Crystal record: CaTiN2O8 (P-3)

CaTiN2O8 was modelled from SrHfP2O8 (P-3) by replacing P by N, then replacing Sr by Ca, then replacing Hf by Ti.

We optimised the atoms and lattice with plane-wave r2SCAN in VASP, keeping the symmetry. We then ran the hybrid HSE06 (VASP) on the result. For comparison we relaxed it with PBEsol (VASP).

Computing times, on virtual CPUs of a shared Intel Xeon server
Method | k-points | One run
r2SCAN (VASP) | 7×7×4 | 4.7 min on 1 CPU
PBEsol (VASP) | 7×7×4 | 2.6 min on 1 CPU
mBJ (VASP) | 7×7×4 | 27 min on 1 CPU
HSE06 (VASP) | 4×4×3 | 5.8 min on 16 CPUs
HSE06+BSE (VASP) | 6×6×3 | 13 min on 16 CPUs
One run is the wall time to compute the 12-atom cell from scratch, at fixed geometry with those k-points, plus any analysis of its bands, orbitals and charges, which differs between methods. Semilocal runs correct the energies, forces and stresses of HSE06 (VASP) for a coarse k-mesh, and a single run's time leaves them out. The time of a method with +BSE in its name includes its semilocal bands and screening, but not the run whose gap it borrows.

A static permittivity above about 25 can be sensitive to the pseudopotential for Ti. Programs then differ by 10 to 40%, and two that agree can share an error. The HSE06 k-mesh is coarse, which can put its gap about 0.05 eV off.

data_CaTiN2O8
_symmetry_space_group_name_H-M 'P-3'
_symmetry_Int_Tables_number 147
_cell_length_a 4.516
_cell_length_b 4.516
_cell_length_c 6.927
_cell_angle_alpha 90
_cell_angle_beta 90
_cell_angle_gamma 120
loop_
_atom_site_label
_atom_site_fract_x
_atom_site_fract_y
_atom_site_fract_z
O1 0.3333 0.6667 0.0674
O2 0.057 0.3613 0.3227
N1 0.3333 0.6667 0.257
Ca1 0 0 0
Ti1 0 0 0.5

Ti has 6 O at 1.95 Å; N has 4 O at 1.31 to 1.39 Å.

Property | r2SCAN | HSE06 | PBEsol
Band gap (eV) | 2.49 | 3.66 | 2.18
Formation energy (eV/atom) | −1.290 | n/a | −1.309
Volume per atom (Å³) | 10.19 | n/a | 10.13
Mean static permittivity | n/a | n/a | 37.7
Bulk modulus (GPa) | 79 | n/a | 74
Harmonic-mean electron mass (m_e) | 5.148 | n/a | n/a

In r2SCAN the gap is indirect; the valence edge is mainly O p; the conduction edge is mainly Ti d. Excitons were added by the Bethe-Salpeter equation (HSE06+BSE, in VASP), on r2SCAN bands moved rigidly to the gap of HSE06. In tests, such excitons' binding energies lay 10 to 90% above those of published calculations. The ions are held still. In a polar crystal their screening weakens the real binding, at times severalfold if it is well under 1 eV. The equation's k-mesh and limited bands can put its refractive index 5% off, or 10% near the absorption edge. HSE06's gap is often 1 to 3 eV too narrow in a wide-gap crystal, and about 1 eV in a thin film, which puts the excitons too low by as much, and an index up to 15% too high. In HSE06+BSE, the lowest direct exciton's binding energy is 0.95 eV, the lowest bright exciton's energy is 2.84 eV and the mean refractive index at 589 nm is 2.23. The binding energy counts from the smallest direct gap, and that exciton is bright.

At 0 K, PBEsol finds no imaginary vibration at the zone centre, though the machine-learned potential MACE-MPA-0 finds it unstable, with imaginary vibration at the zone centre (down to 83i cm⁻¹).